Relaxed structures: NiCl2

Biaxial strain was applied to NiCl2 in the (0001) plane. Positive strain is tensile. The atoms and the rest of the lattice relaxed, so that the only stress is the imposed one.

NiCl2 (R-3m), spin-polarized, relaxed in PBE+D3(BJ) (VASP):
{"group": "R-3m", "cell": {"a": 3.449, "c": 17.078}, "sites": [["Cl", "6c", 0, 0, 0.2566], ["Ni", "3a", 0, 0, 0]]}

NiCl2 (R-3m), spin-polarized, relaxed in vdW-DF-C09 (SIESTA):
{"group": "R-3m", "cell": {"a": 3.409, "c": 16.74}, "sites": [["Cl", "6c", 0, 0, 0.2546], ["Ni", "3a", 0, 0, 0]]}

NiCl2 (R-3m), -1% biaxial strain in the (0001) plane, spin-polarized, relaxed in PBE+D3(BJ) (VASP):
{"group": "R-3m", "cell": {"a": 3.414, "c": 17.191}, "sites": [["Cl", "6c", 0, 0, 0.2563], ["Ni", "3a", 0, 0, 0]]}

NiCl2 (R-3m), -1% biaxial strain in the (0001) plane, spin-polarized, relaxed in vdW-DF-C09 (SIESTA):
{"group": "R-3m", "cell": {"a": 3.375, "c": 16.872}, "sites": [["Cl", "6c", 0, 0, 0.2543], ["Ni", "3a", 0, 0, 0]]}

NiCl2 (R-3m), -2% biaxial strain in the (0001) plane, spin-polarized, relaxed in PBE+D3(BJ) (VASP):
{"group": "R-3m", "cell": {"a": 3.38, "c": 17.306}, "sites": [["Cl", "6c", 0, 0, 0.256], ["Ni", "3a", 0, 0, 0]]}

NiCl2 (R-3m), -2% biaxial strain in the (0001) plane, spin-polarized, relaxed in vdW-DF-C09 (SIESTA):
{"group": "R-3m", "cell": {"a": 3.341, "c": 16.995}, "sites": [["Cl", "6c", 0, 0, 0.2539], ["Ni", "3a", 0, 0, 0]]}

NiCl2 (R-3m), -3% biaxial strain in the (0001) plane, spin-polarized, relaxed in PBE+D3(BJ) (VASP):
{"group": "R-3m", "cell": {"a": 3.345, "c": 17.429}, "sites": [["Cl", "6c", 0, 0, 0.2556], ["Ni", "3a", 0, 0, 0]]}

NiCl2 (R-3m), -3% biaxial strain in the (0001) plane, spin-polarized, relaxed in r2SCAN+rVV10 (VASP):
{"group": "R-3m", "cell": {"a": 3.341, "c": 17.431}, "sites": [["Cl", "6c", 0, 0, 0.2553], ["Ni", "3a", 0, 0, 0]]}

NiCl2 (R-3m), -3% biaxial strain in the (0001) plane, spin-polarized, relaxed in vdW-DF-C09 (SIESTA):
{"group": "R-3m", "cell": {"a": 3.307, "c": 17.141}, "sites": [["Cl", "6c", 0, 0, 0.2537], ["Ni", "3a", 0, 0, 0]]}

NiCl2 (R-3m), -3% biaxial strain in the (0001) plane, other dimensions held, spin-polarized, relaxed in PBE+D3(BJ) (VASP):
{"group": "R-3m", "cell": {"a": 3.345, "c": 17.079}, "sites": [["Cl", "6c", 0, 0, 0.2544], ["Ni", "3a", 0, 0, 0]]}

NiCl2 (R-3m), -3% biaxial strain in the (0001) plane, other dimensions held, spin-polarized, relaxed in vdW-DF-C09 (SIESTA):
{"group": "R-3m", "cell": {"a": 3.307, "c": 16.741}, "sites": [["Cl", "6c", 0, 0, 0.2522], ["Ni", "3a", 0, 0, 0]]}
